Crystal record: TaNb5C3 (R3)

The starting structure is that of Nb2C (P-3m1), with 1/6 of the Nb replaced by Ta in one ordered arrangement.

r2SCAN: meta-GGA DFT (our DFT code), gave the structure
PBEsol: plane-wave DFT (our DFT code), relaxed for itself

Computing times, on virtual CPUs of a shared AMD EPYC server
Method | k-points | One run
r2SCAN (our DFT code) | 7×7×7 | 85 s on 1 CPU
PBEsol (our DFT code) | 7×7×7 | 44 s on 1 CPU
MS0 (VASP) | 7×7×7 | not given
rSCAN (Quantum ESPRESSO) | 7×7×7 | not given
HSE06 (our DFT code) | 7×7×7 | 69 s on 6 CPUs
One run is the wall time to compute the 9-atom cell from scratch, at fixed geometry with those k-points, plus any analysis of its bands, orbitals and charges, which differs between methods.

The formation energy's elemental references include diamond-cubic C. The resistivity is only the part that phonons cause in a perfect, ordered crystal, by the Boltzmann equation with harmonic phonons and no thermal expansion. In tests, half of 74 compounds measured 1.1 to 2 times r2SCAN's value, or 1.2 to 2.1 times PBEsol's, in part from their defects. A quarter measured more, carbides often several times as much, and a few about a third less than was computed. Spin-orbit coupling is left out, and can matter with Ta: in tests with Ta, W, Re, Ir and Pt, leaving it out put the resistivity 4 to 36% low. The mean over directions is the inverse of the mean conductivity, and is near a polycrystal's value.

{"space_group": "R3 (No. 146, hexagonal axes)", "abc_angstrom": [5.421, 5.421, 14.923], "angles": [90, 90, 120], "sites": [["C", "9b", 0.0017, 0.335, 0.3331], ["Nb", "9b", 0.3325, 0.3339, 0.0838], ["Nb", "3a", 0, 0, 0.2497], ["Nb", "3a", 0, 0, 0.9165], ["Ta", "3a", 0, 0, 0.5832]]}

Formation energy (eV/atom): r2SCAN gives −0.640, PBEsol gives −0.572
Volume per atom (Å³): r2SCAN gives 14.07, PBEsol gives 13.78
Resistivity from phonons at 300 K (mean over directions), in μΩ cm: r2SCAN gives 21.2, PBEsol gives 32.8
Bulk modulus (GPa): PBEsol gives 241

It has no band gap in r2SCAN, and the states at the Fermi level are mainly Nb d. It has none in HSE06 either.

At 0 K, r2SCAN finds no imaginary vibration in a supercell of 72 atoms.